Gd2GeSi (Amm2)

The starting structure is that of GdGe (Cmcm), with 1/2 of the Ge replaced by Si in one ordered arrangement.

Method
We optimised the atoms and lattice with plane-wave PBEsol in VASP, keeping the symmetry. For comparison we relaxed it with the machine-learned potential PET-OMat-S.

Computing times, on virtual CPUs of a shared server
Method | k-points | One run
PBEsol (VASP) | 9×9×9 | 5.8 min on 16 CPUs
PET-OMat-S | n/a | under 1 s on 1 CPU
One run is the wall time to compute the 4-atom cell from scratch, at fixed geometry with those k-points, plus any analysis of its bands, orbitals and charges, which differs between methods.

The density of states is a broadened average over interpolated bands, and can be 20% or more from the value at the Fermi level itself. PBEsol: Without U the 4f levels lie too near the Fermi level. The Fermi velocity is from interpolated bands, which at times puts it 10 to 20% too low. Bulk Gd2GeSi was computed with parallel spins. At its relaxed geometry under PBEsol, one antiparallel start ends about 25 meV per magnetic atom higher, and no other order was tried.

Structure
data_Gd2GeSi
_symmetry_space_group_name_H-M 'Amm2'
_symmetry_Int_Tables_number 38
_cell_length_a 3.884
_cell_length_b 4.27
_cell_length_c 10.642
_cell_angle_alpha 90
_cell_angle_beta 90
_cell_angle_gamma 90
loop_
_atom_site_label
_atom_site_fract_x
_atom_site_fract_y
_atom_site_fract_z
Si1 0.5 0 0.4214
Ge1 0 0 0.5775
Gd1 0 0 0.8599
Gd2 0.5 0 0.1412

Properties
Property | PBEsol | PET-OMat-S
Formation energy (eV/atom) | −0.895 | −0.802
Spin moment per atom (μB) | 3.62 | n/a
Volume per atom (Å³) | 22.06 | 23.16
Bulk modulus (GPa) | n/a | 64
Density of states at E_F (states/eV per atom) | 0.69 | n/a
Mean Fermi velocity (10⁵ m/s) | 3.3 | n/a

It has no band gap in PBEsol, and the states at the Fermi level are mainly Gd d and Gd f.

Stability
At 0 K, PET-OMat-S finds no imaginary vibration in a supercell of 64 atoms.